Relaxed structures: ScInN2

Films of ScInN2 with (10-10) faces were cut to different thicknesses. Each has the bulk's composition, and bare surfaces. Indices refer to the conventional cell of the ordered crystal (R-3m). On the cubic axes of the simpler crystal in which Sc and In aren't told apart, (10-10) is of the type {211}. The in-plane lattice was held at the bulk's, and all atoms relaxed.

The (10-10) surface of ScInN2 (R-3m), 3.8 Å film, relaxed in PBE (VASP):
16
Lattice="3.2858 0 0 0 15.7655 0 0 0 15.8456" pbc="T T F"
In 1.643 12.547 6.698
N 0 14.004 6.754
Sc 1.643 4.561 6.865
N 0 5.805 6.856
N 1.643 2.269 7.078
N 1.643 10.335 7.15
In 1.643 8.067 7.344
Sc 1.643 0.07 7.368
In 0 2.443 8.501
Sc 0 10.44 8.478
N 0 0.176 8.695
N 0 8.241 8.768
N 1.643 4.705 8.989
Sc 0 5.949 8.98
N 1.643 12.271 9.091
In 0 13.729 9.148

The (10-10) surface of ScInN2 (R-3m), 4.7 Å film, relaxed in PBE (VASP):
20
Lattice="3.2858 0 0 0 15.7655 0 0 0 16.7941" pbc="T T F"
N 1.643 1.335 6.583
In 1.643 13.306 6.59
Sc 1.643 5.236 6.726
N 1.643 9.388 6.946
In 0 2.437 7.295
N 0 6.228 7.257
Sc 0 10.455 7.463
N 0 14.509 7.498
N 1.643 3.87 8.278
Sc 1.643 0 8.397
In 1.643 7.883 8.397
N 1.643 11.895 8.516
N 0 1.256 9.296
Sc 0 5.31 9.331
N 0 9.537 9.537
In 0 13.329 9.499
N 1.643 6.377 9.848
Sc 1.643 10.53 10.068
In 1.643 2.46 10.204
N 1.643 14.431 10.211
